Relaxed structures: V2O5

In V2O5, every O atom was replaced by S or Se. Each began in the structure of V2O5, and the atoms and the lattice relaxed within its symmetry.

V2O5 (P21/m), relaxed in r2SCAN+D3(BJ) (VASP):
{"group": "P2_1/m", "cell": {"a": 6.257, "b": 3.549, "c": 7.042, "beta": 90.33}, "sites": [["O", "2e", 0.0367, 0.75, 0.1988], ["O", "2e", 0.1452, 0.25, 0.4682], ["O", "2e", 0.2602, 0.75, 0.6959], ["O", "2e", 0.3237, 0.25, 0.9979], ["O", "2e", 0.4409, 0.75, 0.3247], ["V", "2e", 0.1943, 0.75, 0.4011], ["V", "2e", 0.2597, 0.25, 0.7812]]}

V2S5 (P21/m), relaxed in rev-vdW-DF2 (VASP):
{"group": "P2_1/m", "cell": {"a": 7.451, "b": 4.484, "c": 8.362, "beta": 91.51}, "sites": [["S", "2e", 0.0555, 0.75, 0.1648], ["S", "2e", 0.1292, 0.25, 0.4766], ["S", "2e", 0.2498, 0.75, 0.6984], ["S", "2e", 0.3454, 0.25, 0.0053], ["S", "2e", 0.4531, 0.75, 0.3382], ["V", "2e", 0.1895, 0.75, 0.4068], ["V", "2e", 0.2383, 0.25, 0.7778]]}

V2Se5 (P21/m), spin-polarized, unstable to distortion according to a learned potential, relaxed in rev-vdW-DF2 (VASP):
{"group": "P2_1/m", "cell": {"a": 7.721, "b": 4.846, "c": 8.466, "beta": 93.7}, "sites": [["Se", "2e", 0.0506, 0.75, 0.1445], ["Se", "2e", 0.1322, 0.25, 0.4696], ["Se", "2e", 0.2428, 0.75, 0.7201], ["Se", "2e", 0.4275, 0.25, 0.0013], ["Se", "2e", 0.4532, 0.75, 0.3634], ["V", "2e", 0.1743, 0.75, 0.4045], ["V", "2e", 0.2357, 0.25, 0.7558]]}
